Relaxed structures: TlRbLi2TeSe

Biaxial strain was applied to TlRbLi2TeSe in the (001) plane. Positive strain is tensile. Indices refer to the conventional cell of the ordered crystal (Pm). The atoms and the rest of the lattice relaxed, so that the only stress is the imposed one.

TlRbLi2TeSe (Pm), relaxed in PBEsol (GPAW):
{"group": "Pm", "cell": {"a": 7.664, "b": 4.619, "c": 18.522, "beta": 90.55}, "sites": [["Li", "1a", 0.3194, 0, 0.1284], ["Li", "1a", 0.3307, 0, 0.8804], ["Li", "1a", 0.3374, 0, 0.3698], ["Li", "1a", 0.3506, 0, 0.6214], ["Li", "1b", 0.3188, 0.5, 0.0116], ["Li", "1b", 0.3307, 0.5, 0.2485], ["Li", "1b", 0.3357, 0.5, 0.7509], ["Li", "1b", 0.3457, 0.5, 0.4876], ["Rb", "1b", 0.6732, 0.5, 0.8938], ["Rb", "1b", 0.6869, 0.5, 0.1273], ["Rb", "1b", 0.6983, 0.5, 0.6256], ["Rb", "1b", 0.7111, 0.5, 0.3591], ["Se", "1a", 0.4707, 0, 0.0071], ["Se", "1a", 0.4869, 0, 0.2465], ["Se", "1b", 0.1353, 0.5, 0.1292], ["Se", "1b", 0.157, 0.5, 0.37], ["Te", "1a", 0.5338, 0, 0.7557], ["Te", "1a", 0.5484, 0, 0.4929], ["Te", "1b", 0.1252, 0.5, 0.8765], ["Te", "1b", 0.1495, 0.5, 0.6184], ["Tl", "1a", 0.0173, 0, 0.7492], ["Tl", "1a", 0.0312, 0, 0.4913], ["Tl", "1a", 0.0405, 0, 0.0074], ["Tl", "1a", 0.0525, 0, 0.2514]]}

TlRbLi2TeSe (Pm), -1.5% biaxial strain in the (001) plane, relaxed in PBEsol (GPAW):
{"group": "Pm", "cell": {"a": 7.548, "b": 4.55, "c": 18.684, "beta": 90.77}, "sites": [["Li", "1a", 0.3202, 0, 0.1285], ["Li", "1a", 0.3331, 0, 0.8812], ["Li", "1a", 0.3382, 0, 0.369], ["Li", "1a", 0.3528, 0, 0.6215], ["Li", "1b", 0.319, 0.5, 0.0119], ["Li", "1b", 0.3311, 0.5, 0.2481], ["Li", "1b", 0.3339, 0.5, 0.751], ["Li", "1b", 0.3439, 0.5, 0.4872], ["Rb", "1b", 0.6726, 0.5, 0.8949], ["Rb", "1b", 0.6869, 0.5, 0.1277], ["Rb", "1b", 0.6969, 0.5, 0.6259], ["Rb", "1b", 0.7102, 0.5, 0.3588], ["Se", "1a", 0.4745, 0, 0.0078], ["Se", "1a", 0.4907, 0, 0.2463], ["Se", "1b", 0.1355, 0.5, 0.1287], ["Se", "1b", 0.1572, 0.5, 0.3688], ["Te", "1a", 0.5372, 0, 0.7564], ["Te", "1a", 0.551, 0, 0.4927], ["Te", "1b", 0.1256, 0.5, 0.8768], ["Te", "1b", 0.1498, 0.5, 0.6181], ["Tl", "1a", 0.0148, 0, 0.7496], ["Tl", "1a", 0.0292, 0, 0.4911], ["Tl", "1a", 0.0352, 0, 0.0073], ["Tl", "1a", 0.0472, 0, 0.2508]]}

TlRbLi2TeSe (Pm), +1.5% biaxial strain in the (001) plane, relaxed in PBEsol (GPAW):
{"group": "Pm", "cell": {"a": 7.778, "b": 4.688, "c": 18.382, "beta": 90.36}, "sites": [["Li", "1a", 0.3191, 0, 0.1284], ["Li", "1a", 0.3284, 0, 0.8798], ["Li", "1a", 0.337, 0, 0.3705], ["Li", "1a", 0.3483, 0, 0.6213], ["Li", "1b", 0.3185, 0.5, 0.0114], ["Li", "1b", 0.33, 0.5, 0.2489], ["Li", "1b", 0.3367, 0.5, 0.7507], ["Li", "1b", 0.3469, 0.5, 0.488], ["Rb", "1b", 0.6733, 0.5, 0.8925], ["Rb", "1b", 0.6865, 0.5, 0.1271], ["Rb", "1b", 0.6994, 0.5, 0.6254], ["Rb", "1b", 0.7116, 0.5, 0.3597], ["Se", "1a", 0.4675, 0, 0.0065], ["Se", "1a", 0.4836, 0, 0.2467], ["Se", "1b", 0.1355, 0.5, 0.1296], ["Se", "1b", 0.1569, 0.5, 0.371], ["Te", "1a", 0.5297, 0, 0.7551], ["Te", "1a", 0.5453, 0, 0.4932], ["Te", "1b", 0.1248, 0.5, 0.8763], ["Te", "1b", 0.149, 0.5, 0.6186], ["Tl", "1a", 0.0213, 0, 0.7488], ["Tl", "1a", 0.0346, 0, 0.4913], ["Tl", "1a", 0.0454, 0, 0.0075], ["Tl", "1a", 0.0576, 0, 0.2518]]}

TlRbLi2TeSe (Pm), +3% biaxial strain in the (001) plane, relaxed in PBEsol (GPAW):
{"group": "Pm", "cell": {"a": 7.893, "b": 4.758, "c": 18.284, "beta": 90.02}, "sites": [["Li", "1a", 0.3198, 0, 0.8716], ["Li", "1a", 0.3251, 0, 0.1199], ["Li", "1a", 0.3377, 0, 0.6293], ["Li", "1a", 0.3452, 0, 0.3793], ["Li", "1b", 0.318, 0.5, 0.9885], ["Li", "1b", 0.33, 0.5, 0.7507], ["Li", "1b", 0.3343, 0.5, 0.2493], ["Li", "1b", 0.3476, 0.5, 0.5119], ["Rb", "1b", 0.6719, 0.5, 0.11], ["Rb", "1b", 0.6862, 0.5, 0.8737], ["Rb", "1b", 0.6992, 0.5, 0.3747], ["Rb", "1b", 0.7127, 0.5, 0.6397], ["Se", "1a", 0.4649, 0, 0.9942], ["Se", "1a", 0.4817, 0, 0.7535], ["Se", "1b", 0.1364, 0.5, 0.8694], ["Se", "1b", 0.1578, 0.5, 0.628], ["Te", "1a", 0.5203, 0, 0.2458], ["Te", "1a", 0.5416, 0, 0.5068], ["Te", "1b", 0.1235, 0.5, 0.1226], ["Te", "1b", 0.1476, 0.5, 0.3815], ["Tl", "1a", 0.0321, 0, 0.2516], ["Tl", "1a", 0.04, 0, 0.509], ["Tl", "1a", 0.05, 0, 0.9915], ["Tl", "1a", 0.0631, 0, 0.7477]]}

TlRbLi2TeSe (Pm), +3% biaxial strain in the (001) plane, other dimensions held, relaxed in PBEsol (GPAW):
{"group": "Pm", "cell": {"a": 7.893, "b": 4.758, "c": 18.522, "beta": 90.55}, "sites": [["Li", "1a", 0.3214, 0, 0.1282], ["Li", "1a", 0.3254, 0, 0.8814], ["Li", "1a", 0.337, 0, 0.3697], ["Li", "1a", 0.3435, 0, 0.6207], ["Li", "1b", 0.3194, 0.5, 0.0115], ["Li", "1b", 0.3302, 0.5, 0.2488], ["Li", "1b", 0.3309, 0.5, 0.7507], ["Li", "1b", 0.3443, 0.5, 0.4874], ["Rb", "1b", 0.6714, 0.5, 0.89], ["Rb", "1b", 0.6868, 0.5, 0.1276], ["Rb", "1b", 0.6963, 0.5, 0.6265], ["Rb", "1b", 0.7112, 0.5, 0.3627], ["Se", "1a", 0.4659, 0, 0.0065], ["Se", "1a", 0.4812, 0, 0.2469], ["Se", "1b", 0.139, 0.5, 0.1292], ["Se", "1b", 0.1581, 0.5, 0.3701], ["Te", "1a", 0.5136, 0, 0.7547], ["Te", "1a", 0.5353, 0, 0.494], ["Te", "1b", 0.1243, 0.5, 0.8774], ["Te", "1b", 0.1461, 0.5, 0.6176], ["Tl", "1a", 0.0416, 0, 0.7485], ["Tl", "1a", 0.0471, 0, 0.4907], ["Tl", "1a", 0.0518, 0, 0.0081], ["Tl", "1a", 0.0648, 0, 0.251]]}
